Relaxed structures: SbNbCl4I4

In SbNbCl4I4, every Nb atom was replaced by V or Bi. Each began in the structure of SbNbCl4I4, and the atoms and the lattice relaxed within its symmetry.

SbBiCl4I4 (Pmmm), held on the lattice of SbNbCl4I4, relaxed in PBE+D3(BJ) (VASP):
{"group": "Pmmm", "cell": {"a": 3.902, "b": 8.373, "c": 9.488}, "sites": [["Bi", "1e", 0, 0.5, 0], ["Cl", "2m", 0, 0.1864, 0], ["Cl", "2n", 0, 0.295, 0.5], ["I", "2s", 0.5, 0, 0.2702], ["I", "2t", 0.5, 0.5, 0.2413], ["Sb", "1c", 0, 0, 0.5]]}
